Relaxed structures: ZrTa2SnSe8

A uniaxial stress strained ZrTa2SnSe8 along [010]. Positive strain is tensile. Indices refer to the conventional cell of the ordered crystal (P2/m). The atoms and the rest of the lattice relaxed, so that the only stress is the imposed one.

ZrTa2SnSe8 (P2/m), relaxed in r2SCAN+rVV10 (VASP):
{"group": "P2/m", "cell": {"a": 8.931, "b": 3.66, "c": 9.09, "beta": 93.95}, "sites": [["Se", "2m", 0.1967, 0, 0.5568], ["Se", "2m", 0.2959, 0, 0.9626], ["Se", "2n", 0.0453, 0.5, 0.2132], ["Se", "2n", 0.4737, 0.5, 0.2722], ["Sn", "1g", 0.5, 0, 0.5], ["Ta", "2n", 0.2462, 0.5, 0.7589], ["Zr", "1a", 0, 0, 0]]}

ZrTa2SnSe8 (P2/m), relaxed in rev-vdW-DF2 (VASP):
{"group": "P2/m", "cell": {"a": 8.879, "b": 3.65, "c": 9.045, "beta": 94.66}, "sites": [["Se", "2m", 0.1912, 0, 0.555], ["Se", "2m", 0.298, 0, 0.9665], ["Se", "2n", 0.0511, 0.5, 0.2155], ["Se", "2n", 0.4737, 0.5, 0.2658], ["Sn", "1g", 0.5, 0, 0.5], ["Ta", "2n", 0.2428, 0.5, 0.7599], ["Zr", "1a", 0, 0, 0]]}

ZrTa2SnSe8 (P2/m), relaxed in SCAN+rVV10 (VASP):
{"group": "P2/m", "cell": {"a": 8.939, "b": 3.65, "c": 9.096, "beta": 94.01}, "sites": [["Se", "2m", 0.1956, 0, 0.557], ["Se", "2m", 0.295, 0, 0.9608], ["Se", "2n", 0.0453, 0.5, 0.2129], ["Se", "2n", 0.4758, 0.5, 0.2702], ["Sn", "1g", 0.5, 0, 0.5], ["Ta", "2n", 0.2461, 0.5, 0.7573], ["Zr", "1a", 0, 0, 0]]}

ZrTa2SnSe8 (P2/m), -2% uniaxial strain along [010], relaxed in r2SCAN+rVV10 (VASP):
{"group": "P2/m", "cell": {"a": 8.931, "b": 3.586, "c": 9.165, "beta": 93.85}, "sites": [["Se", "2m", 0.1961, 0, 0.5559], ["Se", "2m", 0.2963, 0, 0.9628], ["Se", "2n", 0.0455, 0.5, 0.2137], ["Se", "2n", 0.473, 0.5, 0.2723], ["Sn", "1g", 0.5, 0, 0.5], ["Ta", "2n", 0.2465, 0.5, 0.7586], ["Zr", "1a", 0, 0, 0]]}

ZrTa2SnSe8 (P2/m), -2% uniaxial strain along [010], relaxed in rev-vdW-DF2 (VASP):
{"group": "P2/m", "cell": {"a": 8.892, "b": 3.578, "c": 9.167, "beta": 94.85}, "sites": [["Se", "2m", 0.1911, 0, 0.5564], ["Se", "2m", 0.2979, 0, 0.9679], ["Se", "2n", 0.0495, 0.5, 0.2153], ["Se", "2n", 0.4724, 0.5, 0.2623], ["Sn", "1g", 0.5, 0, 0.5], ["Ta", "2n", 0.247, 0.5, 0.7606], ["Zr", "1a", 0, 0, 0]]}

ZrTa2SnSe8 (P2/m), -2% uniaxial strain along [010], relaxed in SCAN+rVV10 (VASP):
{"group": "P2/m", "cell": {"a": 8.937, "b": 3.575, "c": 9.172, "beta": 93.96}, "sites": [["Se", "2m", 0.1951, 0, 0.5565], ["Se", "2m", 0.2954, 0, 0.9616], ["Se", "2n", 0.0452, 0.5, 0.2134], ["Se", "2n", 0.4747, 0.5, 0.2699], ["Sn", "1g", 0.5, 0, 0.5], ["Ta", "2n", 0.2468, 0.5, 0.7574], ["Zr", "1a", 0, 0, 0]]}

ZrTa2SnSe8 (P2/m), -1% uniaxial strain along [010], relaxed in r2SCAN+rVV10 (VASP):
{"group": "P2/m", "cell": {"a": 8.933, "b": 3.622, "c": 9.125, "beta": 93.87}, "sites": [["Se", "2m", 0.1965, 0, 0.5562], ["Se", "2m", 0.296, 0, 0.9626], ["Se", "2n", 0.0454, 0.5, 0.2134], ["Se", "2n", 0.4735, 0.5, 0.2724], ["Sn", "1g", 0.5, 0, 0.5], ["Ta", "2n", 0.2461, 0.5, 0.7587], ["Zr", "1a", 0, 0, 0]]}

ZrTa2SnSe8 (P2/m), -1% uniaxial strain along [010], relaxed in rev-vdW-DF2 (VASP):
{"group": "P2/m", "cell": {"a": 8.879, "b": 3.615, "c": 9.082, "beta": 94.59}, "sites": [["Se", "2m", 0.1912, 0, 0.5544], ["Se", "2m", 0.2981, 0, 0.9666], ["Se", "2n", 0.0509, 0.5, 0.2158], ["Se", "2n", 0.4731, 0.5, 0.2659], ["Sn", "1g", 0.5, 0, 0.5], ["Ta", "2n", 0.243, 0.5, 0.7598], ["Zr", "1a", 0, 0, 0]]}

ZrTa2SnSe8 (P2/m), -1% uniaxial strain along [010], relaxed in SCAN+rVV10 (VASP):
{"group": "P2/m", "cell": {"a": 8.933, "b": 3.611, "c": 9.134, "beta": 93.98}, "sites": [["Se", "2m", 0.1953, 0, 0.5568], ["Se", "2m", 0.2954, 0, 0.9613], ["Se", "2n", 0.0454, 0.5, 0.2132], ["Se", "2n", 0.4749, 0.5, 0.2702], ["Sn", "1g", 0.5, 0, 0.5], ["Ta", "2n", 0.2464, 0.5, 0.7574], ["Zr", "1a", 0, 0, 0]]}

ZrTa2SnSe8 (P2/m), +1% uniaxial strain along [010], relaxed in r2SCAN+rVV10 (VASP):
{"group": "P2/m", "cell": {"a": 8.928, "b": 3.695, "c": 9.054, "beta": 93.98}, "sites": [["Se", "2m", 0.1968, 0, 0.5574], ["Se", "2m", 0.2959, 0, 0.9625], ["Se", "2n", 0.0453, 0.5, 0.2129], ["Se", "2n", 0.4742, 0.5, 0.2722], ["Sn", "1g", 0.5, 0, 0.5], ["Ta", "2n", 0.2461, 0.5, 0.7591], ["Zr", "1a", 0, 0, 0]]}

ZrTa2SnSe8 (P2/m), +1% uniaxial strain along [010], relaxed in rev-vdW-DF2 (VASP):
{"group": "P2/m", "cell": {"a": 8.879, "b": 3.688, "c": 9.019, "beta": 94.92}, "sites": [["Se", "2m", 0.1911, 0, 0.5565], ["Se", "2m", 0.298, 0, 0.9667], ["Se", "2n", 0.0507, 0.5, 0.215], ["Se", "2n", 0.4742, 0.5, 0.2645], ["Sn", "1g", 0.5, 0, 0.5], ["Ta", "2n", 0.2439, 0.5, 0.7602], ["Zr", "1a", 0, 0, 0]]}

ZrTa2SnSe8 (P2/m), +1% uniaxial strain along [010], relaxed in SCAN+rVV10 (VASP) (doubtful: the cells may differ in a second way, such as a distortion that only some of them made, so their differences needn't come from the stated change):
{"group": "P2/m", "cell": {"a": 8.929, "b": 3.684, "c": 9.151, "beta": 94.64}, "sites": [["Se", "2m", 0.1945, 0, 0.5633], ["Se", "2m", 0.2957, 0, 0.9617], ["Se", "2n", 0.0443, 0.5, 0.2103], ["Se", "2n", 0.4756, 0.5, 0.2662], ["Sn", "1g", 0.5, 0, 0.5], ["Ta", "2n", 0.2516, 0.5, 0.7595], ["Zr", "1a", 0, 0, 0]]}

ZrTa2SnSe8 (P2/m), +2% uniaxial strain along [010], relaxed in r2SCAN+rVV10 (VASP) (doubtful: two programs disagree under rev-vdW-DF2):
{"group": "P2/m", "cell": {"a": 8.943, "b": 3.732, "c": 9.069, "beta": 94.65}, "sites": [["Se", "2m", 0.1962, 0, 0.5607], ["Se", "2m", 0.2955, 0, 0.9627], ["Se", "2n", 0.0438, 0.5, 0.2112], ["Se", "2n", 0.4753, 0.5, 0.2682], ["Sn", "1g", 0.5, 0, 0.5], ["Ta", "2n", 0.2503, 0.5, 0.7594], ["Zr", "1a", 0, 0, 0]]}

ZrTa2SnSe8 (P2/m), +2% uniaxial strain along [010], relaxed in rev-vdW-DF2 (VASP) (doubtful: two programs disagree under rev-vdW-DF2):
{"group": "P2/m", "cell": {"a": 8.882, "b": 3.724, "c": 8.993, "beta": 95.11}, "sites": [["Se", "2m", 0.1911, 0, 0.5575], ["Se", "2m", 0.2977, 0, 0.9668], ["Se", "2n", 0.0501, 0.5, 0.2145], ["Se", "2n", 0.4746, 0.5, 0.2636], ["Sn", "1g", 0.5, 0, 0.5], ["Ta", "2n", 0.245, 0.5, 0.7603], ["Zr", "1a", 0, 0, 0]]}

ZrTa2SnSe8 (P2/m), +2% uniaxial strain along [010], relaxed in SCAN+rVV10 (VASP) (doubtful: the cells may differ in a second way, such as a distortion that only some of them made, so their differences needn't come from the stated change):
{"group": "P2/m", "cell": {"a": 8.932, "b": 3.721, "c": 9.117, "beta": 94.64}, "sites": [["Se", "2m", 0.1948, 0, 0.5637], ["Se", "2m", 0.2953, 0, 0.9615], ["Se", "2n", 0.044, 0.5, 0.21], ["Se", "2n", 0.4761, 0.5, 0.2665], ["Sn", "1g", 0.5, 0, 0.5], ["Ta", "2n", 0.2515, 0.5, 0.7593], ["Zr", "1a", 0, 0, 0]]}

ZrTa2SnSe8 (P2/m), +2% uniaxial strain along [010], other dimensions held, relaxed in r2SCAN+rVV10 (VASP) (doubtful: the cells may differ in a second way, such as a distortion that only some of them made, so their differences needn't come from the stated change):
{"group": "P2/m", "cell": {"a": 8.932, "b": 3.732, "c": 9.087, "beta": 93.9}, "sites": [["Se", "2m", 0.1969, 0, 0.5616], ["Se", "2m", 0.2958, 0, 0.9619], ["Se", "2n", 0.0439, 0.5, 0.2103], ["Se", "2n", 0.4747, 0.5, 0.2702], ["Sn", "1g", 0.5, 0, 0.5], ["Ta", "2n", 0.2498, 0.5, 0.7599], ["Zr", "1a", 0, 0, 0]]}

ZrTa2SnSe8 (P2/m), +2% uniaxial strain along [010], other dimensions held, relaxed in rev-vdW-DF2 (VASP):
{"group": "P2/m", "cell": {"a": 8.876, "b": 3.724, "c": 9.044, "beta": 94.69}, "sites": [["Se", "2m", 0.1914, 0, 0.5595], ["Se", "2m", 0.298, 0, 0.9658], ["Se", "2n", 0.0498, 0.5, 0.2129], ["Se", "2n", 0.4739, 0.5, 0.2646], ["Sn", "1g", 0.5, 0, 0.5], ["Ta", "2n", 0.2458, 0.5, 0.7608], ["Zr", "1a", 0, 0, 0]]}

ZrTa2SnSe8 (P2/m), +2% uniaxial strain along [010], other dimensions held, relaxed in SCAN+rVV10 (VASP) (doubtful: the cells may differ in a second way, such as a distortion that only some of them made, so their differences needn't come from the stated change):
{"group": "P2/m", "cell": {"a": 8.931, "b": 3.721, "c": 9.096, "beta": 93.99}, "sites": [["Se", "2m", 0.1958, 0, 0.564], ["Se", "2m", 0.2954, 0, 0.9619], ["Se", "2n", 0.0436, 0.5, 0.2099], ["Se", "2n", 0.4758, 0.5, 0.2673], ["Sn", "1g", 0.5, 0, 0.5], ["Ta", "2n", 0.2513, 0.5, 0.76], ["Zr", "1a", 0, 0, 0]]}
